Relaxed structures: Cu5Si

In Cu5Si, one Si atom in 6 was replaced by Al, Zn or Ge. All runs used one cell of 36 atoms, in which the atoms and the lattice relaxed.

Cu5Si (Cm), relaxed in r2SCAN:
{"group": "Cm", "cell": {"a": 9.296, "b": 2.636, "c": 5.915, "beta": 106.3}, "sites": [["Cu", "2a", 0.0026, 0, 0.0058], ["Cu", "2a", 0.0449, 0, 0.6034], ["Cu", "2a", 0.167, 0.5, 0.338], ["Cu", "2a", 0.3265, 0, 0.6789], ["Cu", "2a", 0.3798, 0, 0.2647], ["Si", "2a", 0.2128, 0.5, 0.9368]]}

Cu5Si (Cm), relaxed in PBEsol:
{"group": "Cm", "cell": {"a": 9.265, "b": 2.629, "c": 5.898, "beta": 106.22}, "sites": [["Cu", "2a", 0.0015, 0, 0.0054], ["Cu", "2a", 0.0457, 0, 0.6041], ["Cu", "2a", 0.1665, 0.5, 0.3374], ["Cu", "2a", 0.3269, 0, 0.6774], ["Cu", "2a", 0.3801, 0, 0.2662], ["Si", "2a", 0.213, 0.5, 0.9372]]}

Cu5Si (Cm), relaxed in HSE06:
{"group": "Cm", "cell": {"a": 9.417, "b": 2.675, "c": 5.984, "beta": 106.53}, "sites": [["Cu", "2a", 0.0045, 0, 0.0065], ["Cu", "2a", 0.0431, 0, 0.6022], ["Cu", "2a", 0.1684, 0.5, 0.339], ["Cu", "2a", 0.3259, 0, 0.6827], ["Cu", "2a", 0.3799, 0, 0.2616], ["Si", "2a", 0.2117, 0.5, 0.9356]]}

Al substituting for Si in Cu5Si (Cm), 1 in 6, relaxed in r2SCAN:
36
Lattice="3.0002 3.9489 5.6933 -3.0002 3.9489 -5.6933 -9.2993 0 0.0356" pbc="T T T"
Si -9.728 3.949 -5.304
Cu -6.563 3.942 -3.847
Cu -8.721 2.633 -3.412
Cu -4.08 3.949 -3.438
Cu -8.714 5.247 -3.394
Cu -5.634 2.633 -1.918
Cu -10.291 3.944 -1.881
Cu -5.649 5.26 -1.906
Cu -7.75 1.316 -1.489
Cu -3.095 2.633 -1.516
Cu -7.75 3.95 -1.489
Cu -3.093 5.272 -1.509
Cu -7.743 6.582 -1.472
Cu -4.635 1.302 -0.02
Cu -0.025 2.633 -0.018
Cu -4.635 3.963 -0.02
Cu -9.309 5.259 0.004
Cu -4.664 6.582 -0.019
Si -2.092 1.315 0.363
Al -6.73 2.633 0.402
Si -2.092 3.951 0.363
Si -6.727 5.265 0.39
Si -2.083 6.582 0.353
Cu -3.589 2.633 1.847
Cu -3.563 5.272 1.846
Cu -8.236 1.295 1.891
Cu -8.236 3.97 1.891
Cu -8.214 6.582 1.866
Cu -1.09 2.633 2.264
Cu -5.713 3.968 2.299
Cu -1.08 5.265 2.255
Cu -7.277 2.633 3.786
Cu -2.649 3.954 3.787
Cu -7.291 5.27 3.812
Cu -0.093 3.942 4.184
Cu -6.309 3.955 5.697

Al substituting for Si in Cu5Si (Cm), 1 in 6, relaxed in PBEsol:
36
Lattice="2.9935 3.9411 5.6769 -2.9935 3.9411 -5.6769 -9.2691 0 0.0306" pbc="T T T"
Si -9.701 3.942 -5.294
Cu -6.55 3.934 -3.83
Cu -8.701 2.627 -3.408
Cu -4.073 3.941 -3.431
Cu -8.693 5.236 -3.391
Cu -5.612 2.627 -1.912
Cu -10.257 3.937 -1.879
Cu -5.628 5.25 -1.901
Cu -7.725 1.314 -1.495
Cu -3.085 2.627 -1.518
Cu -7.725 3.941 -1.495
Cu -3.085 5.261 -1.512
Cu -7.719 6.569 -1.48
Cu -4.612 1.3 -0.021
Cu -0.017 2.627 -0.019
Cu -4.612 3.955 -0.021
Cu -9.271 5.249 -0.001
Cu -4.64 6.569 -0.019
Si -2.085 1.312 0.36
Al -6.708 2.627 0.395
Si -2.085 3.943 0.36
Si -6.707 5.254 0.383
Si -2.076 6.569 0.351
Cu -3.581 2.627 1.847
Cu -3.557 5.262 1.846
Cu -8.213 1.294 1.885
Cu -8.213 3.961 1.885
Cu -8.193 6.569 1.863
Cu -1.08 5.255 2.246
Cu -1.089 2.627 2.253
Cu -5.699 3.96 2.286
Cu -7.251 2.627 3.774
Cu -2.634 3.946 3.776
Cu -7.263 5.259 3.798
Cu -0.091 3.935 4.165
Cu -6.277 3.947 5.676

Al substituting for Si in Cu5Si (Cm), 1 in 6, relaxed in HSE06:
36
Lattice="3.0326 3.9938 5.7639 -3.0326 3.9938 -5.7639 -9.4228 0 0.0482" pbc="T T T"
Si -9.844 3.99 -5.361
Cu -6.633 3.988 -3.908
Cu -4.119 3.994 -3.476
Cu -8.819 2.663 -3.44
Cu -8.815 5.31 -3.427
Cu -5.717 2.663 -1.939
Cu -10.433 3.989 -1.892
Cu -5.73 5.319 -1.925
Cu -7.858 1.33 -1.485
Cu -3.141 2.663 -1.521
Cu -7.858 3.995 -1.485
Cu -3.139 5.331 -1.512
Cu -7.852 6.656 -1.468
Cu -4.711 1.319 -0.014
Cu -0.038 2.663 -0.014
Cu -4.711 4.006 -0.014
Cu -0.023 5.317 -0.03
Cu -4.74 6.656 -0.015
Si -2.117 1.33 0.372
Al -6.821 2.663 0.416
Si -2.117 3.995 0.372
Si -6.811 5.329 0.403
Si -2.11 6.656 0.362
Cu -8.333 1.309 1.914
Cu -3.624 2.663 1.858
Cu -8.333 4.016 1.914
Cu -3.601 5.331 1.856
Cu -8.311 6.656 1.887
Cu -1.095 2.663 2.298
Cu -5.782 4.009 2.337
Cu -1.087 5.324 2.288
Cu -7.385 2.663 3.846
Cu -2.697 4 3.838
Cu -7.4 5.33 3.872
Cu -0.106 3.987 4.252
Cu 3.009 4.002 5.734

Zn substituting for Si in Cu5Si (Cm), 1 in 6, relaxed in r2SCAN:
36
Lattice="3.0065 3.9207 5.7223 -3.0065 3.9207 -5.7223 -9.302 0 0.0268" pbc="T T T"
Si -9.742 3.94 -5.351
Cu -6.568 3.914 -3.859
Cu -4.086 3.922 -3.468
Cu -8.732 2.614 -3.447
Cu -8.723 5.213 -3.424
Cu -5.623 2.614 -1.929
Cu -10.288 3.916 -1.895
Cu -5.645 5.22 -1.908
Cu -7.762 1.307 -1.517
Cu -3.101 2.614 -1.536
Cu -7.762 3.921 -1.517
Cu -3.1 5.233 -1.527
Cu -7.751 6.535 -1.494
Cu -4.632 1.292 -0.012
Cu -0.035 2.614 -0.009
Cu -4.632 3.936 -0.012
Cu -9.305 5.218 0.005
Cu -4.662 6.535 -0.013
Si -2.088 6.535 0.344
Si -2.102 1.306 0.354
Zn -6.74 2.614 0.384
Si -2.102 3.921 0.354
Si -6.736 5.209 0.372
Cu -8.231 1.288 1.902
Cu -3.582 2.614 1.865
Cu -8.231 3.939 1.902
Cu -3.561 5.234 1.863
Cu -8.207 6.535 1.871
Cu -1.089 2.614 2.268
Cu -5.717 3.935 2.298
Cu -1.08 5.226 2.255
Cu -7.269 2.614 3.809
Cu -2.639 3.928 3.815
Cu -7.281 5.232 3.827
Cu -0.094 3.916 4.195
Cu -6.298 3.931 5.727

Zn substituting for Si in Cu5Si (Cm), 1 in 6, relaxed in PBEsol:
36
Lattice="3.0002 3.9118 5.7043 -3.0002 3.9118 -5.7043 -9.2733 0 0.0219" pbc="T T T"
Si -9.716 3.936 -5.339
Cu -6.556 3.905 -3.842
Cu -4.08 3.913 -3.46
Cu -8.713 2.608 -3.443
Cu -8.703 5.203 -3.419
Cu -5.605 2.608 -1.923
Cu -10.255 3.908 -1.893
Cu -5.625 5.209 -1.903
Cu -7.738 1.305 -1.522
Cu -3.091 2.608 -1.538
Cu -7.738 3.911 -1.522
Cu -3.092 5.22 -1.529
Cu -7.728 6.52 -1.498
Cu -4.61 1.291 -0.013
Cu -0.024 2.608 -0.009
Cu -4.61 3.924 -0.013
Cu -9.269 5.207 0
Cu -4.641 6.52 -0.013
Si -2.082 6.52 0.343
Si -2.094 1.304 0.351
Zn -6.718 2.608 0.377
Si -2.094 3.911 0.351
Si -6.716 5.192 0.366
Cu -8.209 1.287 1.895
Cu -3.574 2.608 1.865
Cu -8.209 3.928 1.895
Cu -3.555 5.222 1.862
Cu -8.187 6.52 1.865
Cu -1.079 5.214 2.245
Cu -1.088 2.608 2.257
Cu -5.703 3.925 2.285
Cu -7.245 2.608 3.796
Cu -2.625 3.919 3.802
Cu -7.255 5.22 3.811
Cu -0.092 3.907 4.175
Cu -6.269 3.921 5.705

Zn substituting for Si in Cu5Si (Cm), 1 in 6, relaxed in HSE06:
36
Lattice="3.0326 3.981 5.7871 -3.0326 3.981 -5.7871 -9.4102 0 0.0415" pbc="T T T"
Si -9.841 3.997 -5.397
Cu -6.628 3.974 -3.915
Cu -8.815 2.654 -3.467
Cu -4.119 3.982 -3.499
Cu -8.808 5.293 -3.446
Cu -5.697 2.654 -1.95
Cu -10.414 3.975 -1.903
Cu -5.719 5.3 -1.926
Cu -7.856 1.324 -1.509
Cu -3.14 2.654 -1.539
Cu -7.856 3.984 -1.509
Cu -3.137 5.314 -1.531
Cu -7.845 6.635 -1.485
Cu -4.694 1.308 -0.01
Cu -0.05 2.654 -0.009
Cu -4.694 4 -0.01
Cu -0.016 5.294 -0.023
Cu -4.73 6.635 -0.011
Si -2.123 1.327 0.366
Zn -6.815 2.654 0.405
Si -2.123 3.981 0.366
Si -6.808 5.292 0.39
Si -2.111 6.635 0.356
Cu -8.32 1.302 1.927
Cu -3.616 2.654 1.874
Cu -8.32 4.006 1.927
Cu -3.595 5.315 1.872
Cu -8.293 6.635 1.888
Cu -1.094 2.654 2.301
Cu -5.775 3.996 2.341
Cu -1.086 5.307 2.288
Cu -7.366 2.654 3.863
Cu -2.687 3.989 3.861
Cu -7.381 5.314 3.884
Cu -0.104 3.975 4.256
Cu 3.017 3.995 5.764

Ge substituting for Si in Cu5Si (Cm), 1 in 6, relaxed in r2SCAN:
36
Lattice="3.0042 3.9768 5.6782 -3.0042 3.9768 -5.6782 -9.2999 0 0.0295" pbc="T T T"
Si -9.738 3.941 -5.3
Cu -6.566 3.973 -3.837
Cu -8.724 2.651 -3.402
Cu -4.078 3.976 -3.417
Cu -8.719 5.277 -3.396
Cu -5.632 2.651 -1.921
Cu -10.299 3.975 -1.884
Cu -5.65 5.304 -1.902
Cu -7.758 1.31 -1.501
Cu -3.093 2.651 -1.493
Cu -7.758 3.992 -1.501
Cu -3.089 5.308 -1.501
Cu -7.753 6.628 -1.496
Cu -4.632 1.299 -0.027
Cu -0.042 2.651 -0.03
Cu -4.632 4.003 -0.027
Cu -9.313 5.305 -0.006
Cu -4.649 6.628 -0.021
Si -2.084 1.321 0.373
Ge -6.732 2.651 0.386
Si -2.084 3.981 0.373
Si -6.733 5.338 0.379
Si -2.078 6.628 0.366
Cu -3.571 2.651 1.834
Cu -3.562 5.306 1.842
Cu -8.237 1.298 1.872
Cu -8.237 4.004 1.872
Cu -8.224 6.628 1.862
Cu -1.075 2.651 2.262
Cu -5.714 4.002 2.282
Cu -1.074 5.303 2.261
Cu -7.289 2.651 3.779
Cu -2.646 3.975 3.776
Cu -7.295 5.304 3.794
Cu -0.085 3.971 4.177
Cu -6.309 3.974 5.673

Ge substituting for Si in Cu5Si (Cm), 1 in 6, relaxed in PBEsol:
36
Lattice="2.9971 3.9652 5.6659 -2.9971 3.9652 -5.6659 -9.2678 0 0.0241" pbc="T T T"
Si -9.708 3.933 -5.294
Cu -6.551 3.961 -3.823
Cu -8.702 2.643 -3.402
Cu -4.072 3.965 -3.415
Cu -8.696 5.263 -3.396
Cu -5.611 2.643 -1.915
Cu -10.262 3.963 -1.883
Cu -5.628 5.288 -1.898
Cu -7.732 1.308 -1.508
Cu -3.085 2.643 -1.5
Cu -7.732 3.979 -1.508
Cu -3.08 5.293 -1.507
Cu -7.726 6.609 -1.504
Cu -4.608 1.297 -0.026
Cu -0.031 2.643 -0.027
Cu -4.608 3.99 -0.026
Cu -9.271 5.289 -0.009
Cu -4.625 6.609 -0.022
Si -2.078 1.318 0.368
Ge -6.71 2.643 0.379
Si -2.078 3.969 0.368
Si -6.711 5.319 0.372
Si -2.071 6.609 0.361
Cu -3.564 2.643 1.836
Cu -3.554 5.291 1.843
Cu -8.212 1.296 1.87
Cu -8.212 3.991 1.87
Cu -8.2 6.609 1.86
Cu -1.076 2.643 2.253
Cu -5.699 3.989 2.27
Cu -1.075 5.287 2.251
Cu -7.258 2.643 3.769
Cu -2.631 3.964 3.768
Cu -7.265 5.289 3.783
Cu -0.083 3.96 4.159
Cu -6.274 3.963 5.657

Ge substituting for Si in Cu5Si (Cm), 1 in 6, relaxed in HSE06:
36
Lattice="3.0331 4.0306 5.7388 -3.0331 4.0306 -5.7388 -9.4167 0 0.0443" pbc="T T T"
Si -9.845 3.996 -5.34
Cu -6.63 4.027 -3.889
Cu -8.813 2.687 -3.422
Cu -4.111 4.03 -3.445
Cu -8.809 5.349 -3.417
Cu -5.711 2.687 -1.936
Cu -10.434 4.028 -1.894
Cu -5.728 5.376 -1.921
Cu -7.858 1.327 -1.488
Cu -3.136 2.687 -1.491
Cu -7.858 4.047 -1.488
Cu -3.13 5.379 -1.5
Cu -7.853 6.718 -1.485
Cu -4.709 1.316 -0.023
Cu -0.052 2.687 -0.031
Cu -4.709 4.058 -0.023
Cu -0.032 5.377 -0.038
Cu -4.722 6.718 -0.018
Si -2.105 1.34 0.385
Ge -6.813 2.687 0.407
Si -2.105 4.034 0.385
Si -6.812 5.409 0.399
Si -2.101 6.718 0.379
Cu -3.607 2.687 1.841
Cu -3.597 5.377 1.849
Cu -8.331 1.314 1.888
Cu -8.331 4.06 1.888
Cu -8.317 6.718 1.878
Cu -1.078 2.687 2.294
Cu -5.776 4.056 2.321
Cu -1.078 5.375 2.294
Cu -7.396 2.687 3.828
Cu -2.695 4.028 3.818
Cu -7.401 5.377 3.845
Cu -0.097 4.026 4.239
Cu 3.001 4.028 5.701
